Crystal record: Ti5HfCN5 (Cm)

The starting structure is that of TiN (Fm-3m), with 1/6 of the Ti replaced by Hf and 1/6 of the N replaced by C in one ordered arrangement.

Structure relaxed by PBE in the program Quantum ESPRESSO. Relaxed separately: the machine-learned potential PET-MAD-S 1.6.

Computing times, on virtual CPUs of a shared server
Method | k-points | One run
PBE (Quantum ESPRESSO) | 10×5×10 | 2.4 min on 16 CPUs
PET-MAD-S 1.6 | n/a | under 1 s on 1 CPU
One run is the wall time to compute the 12-atom cell from scratch, at fixed geometry with those k-points, plus any analysis of its bands, orbitals and charges, which differs between methods.

The density of states is a broadened average over interpolated bands, and can be 20% or more from the value at the Fermi level itself. The formation energy's elemental references include diamond-cubic C. The k-mesh alone can make changes of about 3% in the density of states, so its trend here is hardly resolved.

The crystal is monoclinic (Cm). Its primitive cell in POSCAR format:
Ti5HfCN5
1.0
0 3.0518 0
1.3971 0 -5.9386
-6.6858 -1.5259 0.0002
C N Ti Hf
1 5 5 1
Direct
0.8366 0.9183 0.6732
0.8328 0.4167 0.6655
0.1665 0.0924 0.333
0.1648 0.5732 0.3295
0.4973 0.7474 0.9947
0.5016 0.2515 0.0031
0.9959 0.0044 0.9917
0.9942 0.4904 0.9883
0.3375 0.6705 0.6749
0.3372 0.1674 0.6745
0.6692 0.3349 0.3383
0.6666 0.8331 0.3333

Method | Formation energy (eV/atom) | Volume per atom (Å³) | Bulk modulus (GPa) | Density of states within 0.4 eV of E_F (states/eV per atom)
PBE | −1.607 | 10.10 | n/a | 0.36
PET-MAD-S 1.6 | −1.846 | 10.06 | 248 | n/a

It has no band gap in PBE, and the states at the Fermi level are mainly Ti d.

At 0 K, PET-MAD-S 1.6 finds no imaginary vibration in a supercell of 24 atoms.